Relaxed structures: EuGa3Al

A uniaxial stress strained EuGa3Al along [001]. Positive strain is tensile. The atoms and the rest of the lattice relaxed, so that the only stress is the imposed one.

EuGa3Al (I4mm), +0.8% uniaxial strain along [001], spin-polarized, relaxed in PBE (VASP):
{"group": "I4mm", "cell": {"a": 4.421, "c": 10.731}, "sites": [["Al", "2a", 0, 0, 0.3808], ["Eu", "2a", 0, 0, 0.0045], ["Ga", "2a", 0, 0, 0.6147], ["Ga", "4b", 0, 0.5, 0.25]]}

EuGa3Al (I4mm), +1.6% uniaxial strain along [001], spin-polarized, relaxed in PBE (VASP):
{"group": "I4mm", "cell": {"a": 4.41, "c": 10.816}, "sites": [["Al", "2a", 0, 0, 0.3811], ["Eu", "2a", 0, 0, 0.0048], ["Ga", "2a", 0, 0, 0.6142], ["Ga", "4b", 0, 0.5, 0.2499]]}

EuGa3Al (I4mm), +2.4% uniaxial strain along [001], spin-polarized, relaxed in PBE (VASP):
{"group": "I4mm", "cell": {"a": 4.4, "c": 10.901}, "sites": [["Al", "2a", 0, 0, 0.3815], ["Eu", "2a", 0, 0, 0.0051], ["Ga", "2a", 0, 0, 0.6138], ["Ga", "4b", 0, 0.5, 0.2498]]}

EuGa3Al (I4mm), +2.4% uniaxial strain along [001], other dimensions held, spin-polarized, relaxed in PBE (VASP):
{"group": "I4mm", "cell": {"a": 4.432, "c": 10.901}, "sites": [["Al", "2a", 0, 0, 0.3809], ["Eu", "2a", 0, 0, 0.0053], ["Ga", "2a", 0, 0, 0.6141], ["Ga", "4b", 0, 0.5, 0.2499]]}
